Tetragonal SrSnO2S from first principles

This crystal was modelled from BaSnO2S (P4/mmm; itself made from BaSnO3 by substitution) by replacing Ba by Sr.

How was it computed?
The geometry is from PBEsol (Quantum ESPRESSO, 80 Ry cutoff) under symmetry constraints. Values from the machine-learned potential SevenNet-0 follow a separate relaxation.

Computing times, on virtual CPUs of a shared server
Method | k-points | One run
PBEsol (Quantum ESPRESSO) | 9×9×8 | 1.7 min on 6 CPUs
r2SCAN (VASP) | 9×9×8 | not given
SevenNet-0 | n/a | under 1 s on 1 CPU
One run is the wall time to compute the 5-atom cell from scratch, at fixed geometry with those k-points, plus any analysis of its bands, orbitals and charges, which differs between methods.

A machine-learned potential finds that this structure, once disturbed, distorts and gains at least 232 meV per atom. The density of states is a broadened average over interpolated bands, and can be 20% or more from the value at the Fermi level itself. The orbitals' densities at the program's own Fermi level add up to more than the PBEsol density of states. Two such values in three are over 10% too low, and some by half. The formation energy's elemental references include the S8 molecule.

Where are the atoms?
{"space_group": "P4/mmm (No. 123)", "abc_angstrom": [4.112, 4.112, 5.03], "angles": [90, 90, 90], "sites": [["O", "2f", 0, 0.5, 0], ["S", "1b", 0, 0, 0.5], ["Sn", "1a", 0, 0, 0], ["Sr", "1d", 0.5, 0.5, 0.5]]}

What does the calculation predict?
Method | Formation energy (eV/atom) | Volume per atom (Å³) | Bulk modulus (GPa) | Density of states at E_F (states/eV per atom)
PBEsol | −1.663 | 17.00 | n/a | 0.06
SevenNet-0 | −1.628 | 17.35 | 105 | n/a

It has no band gap in PBEsol, and the states at the Fermi level are mainly O p.

What is known of its stability?
At 0 K, SevenNet-0 finds it unstable, with imaginary vibration at the zone centre (down to 159i cm⁻¹).